Relaxed structures: NaInI2O6

Biaxial strain was applied to NaInI2O6 in the (001) plane. Positive strain is tensile. Indices refer to the conventional cell of the ordered crystal (Pc). The atoms and the rest of the lattice relaxed, so that the only stress is the imposed one.

NaInI2O6 (Pc), -1.5% biaxial strain in the (001) plane, relaxed in PBEsol (VASP):
{"group": "Pc", "cell": {"a": 5.872, "b": 11.07, "c": 8.741, "beta": 132.14}, "sites": [["I", "2a", 0.0208, 0.0345, 0.5223], ["I", "2a", 0.4794, 0.488, 0.4777], ["In", "2a", 0.0133, 0.352, 0.5115], ["Na", "2a", 0.5199, 0.1697, 0.0212], ["O", "2a", 0.1695, 0.1792, 0.6697], ["O", "2a", 0.3866, 0.0365, 0.1519], ["O", "2a", 0.4285, 0.4463, 0.6722], ["O", "2a", 0.7163, 0.3262, 0.2159], ["O", "2a", 0.9133, 0.0354, 0.1524], ["O", "2a", 0.9189, 0.4473, 0.6715]]}

NaInI2O6 (Pc), -0.75% biaxial strain in the (001) plane, relaxed in PBEsol (VASP):
{"group": "Pc", "cell": {"a": 5.917, "b": 11.155, "c": 8.743, "beta": 132.54}, "sites": [["I", "2a", 0.0275, 0.0337, 0.024], ["I", "2a", 0.4721, 0.4867, 0.9753], ["In", "2a", 0.008, 0.3513, 0.0114], ["Na", "2a", 0.5269, 0.169, 0.5237], ["O", "2a", 0.168, 0.1784, 0.1691], ["O", "2a", 0.3958, 0.0342, 0.6551], ["O", "2a", 0.4209, 0.4462, 0.1696], ["O", "2a", 0.7109, 0.3274, 0.7134], ["O", "2a", 0.9115, 0.4457, 0.1698], ["O", "2a", 0.925, 0.038, 0.6548]]}

NaInI2O6 (Pc), +0.75% biaxial strain in the (001) plane, relaxed in PBEsol (VASP):
{"group": "Pc", "cell": {"a": 6.006, "b": 11.323, "c": 8.747, "beta": 133.32}, "sites": [["I", "2a", 0.0263, 0.0322, 0.5273], ["I", "2a", 0.4717, 0.4841, 0.4705], ["In", "2a", 0.0125, 0.3501, 0.5112], ["Na", "2a", 0.5275, 0.1674, 0.0285], ["O", "2a", 0.1678, 0.1769, 0.6679], ["O", "2a", 0.3917, 0.0363, 0.1608], ["O", "2a", 0.4224, 0.4443, 0.6657], ["O", "2a", 0.7089, 0.329, 0.2086], ["O", "2a", 0.9105, 0.4449, 0.665], ["O", "2a", 0.9272, 0.0355, 0.161]]}

NaInI2O6 (Pc), +1.5% biaxial strain in the (001) plane, relaxed in PBEsol (VASP):
{"group": "Pc", "cell": {"a": 6.051, "b": 11.408, "c": 8.747, "beta": 133.72}, "sites": [["I", "2a", 0.0287, 0.031, 0.5293], ["I", "2a", 0.4686, 0.4827, 0.4678], ["In", "2a", 0.0117, 0.3494, 0.5108], ["Na", "2a", 0.5301, 0.1666, 0.0307], ["O", "2a", 0.1667, 0.1759, 0.6669], ["O", "2a", 0.3947, 0.0362, 0.1647], ["O", "2a", 0.4199, 0.4435, 0.6631], ["O", "2a", 0.7057, 0.3298, 0.2057], ["O", "2a", 0.9073, 0.444, 0.6625], ["O", "2a", 0.9331, 0.0358, 0.1648]]}

NaInI2O6 (Pc), +1.5% biaxial strain in the (001) plane, other dimensions held, relaxed in PBEsol (VASP):
{"group": "Pc", "cell": {"a": 6.051, "b": 11.408, "c": 8.808, "beta": 133.34}, "sites": [["I", "2a", 0.0272, 0.0355, 0.5282], ["I", "2a", 0.4725, 0.4833, 0.4714], ["In", "2a", 0.0129, 0.3505, 0.5117], ["Na", "2a", 0.5296, 0.1657, 0.0306], ["O", "2a", 0.1701, 0.1787, 0.6702], ["O", "2a", 0.3881, 0.0333, 0.1584], ["O", "2a", 0.4198, 0.4446, 0.6629], ["O", "2a", 0.712, 0.3267, 0.2118], ["O", "2a", 0.908, 0.4452, 0.6626], ["O", "2a", 0.9262, 0.0326, 0.1587]]}
